Relaxed structures: SiO2

Films of SiO2 with (110) faces were cut to different thicknesses. Each has the bulk's composition, and bare surfaces. The in-plane lattice was held at the bulk's, and all atoms relaxed.

The (110) surface of SiO2 (C2221), 13.1 Å film, relaxed in PBE (Quantum ESPRESSO):
36
Lattice="8.3889 0 0 0 5.1115 0 0 0 25.2672" pbc="T T F"
O 7.621 2.776 6.614
O 1.976 2.826 7.229
O 4.239 4.313 7.543
Si 3.469 2.929 7.629
Si 0.279 2.6 7.722
O 4.369 1.74 8.145
O 0.495 1.137 8.489
Si 4.834 0.247 8.681
O 6.407 0.155 8.845
O 0.225 3.662 9.024
Si 8.002 0.028 9.254
O 4.008 5.01 10.032
O 8.032 0.313 10.879
Si 3.731 0.246 11.615
O 2.136 0.19 11.857
O 4.311 1.74 11.892
Si 0.554 0.015 12.182
O 4.519 4.288 12.54
O 0.325 3.609 12.727
Si 4.749 2.77 13.085
O 0.117 1.045 13.375
O 6.33 2.595 13.41
Si 7.926 2.539 13.652
O 3.838 2.472 14.389
O 8.202 2.887 15.235
Si 3.808 2.757 16.013
O 4.42 4.234 16.243
O 2.213 2.63 16.422
Si 0.639 2.538 16.586
O 4.689 1.648 16.779
O 0.175 1.046 17.122
Si 4.474 0.185 17.545
Si 7.664 4.968 17.638
O 0.045 3.583 17.724
O 6.171 5.071 18.038
O 3.426 0.009 18.653
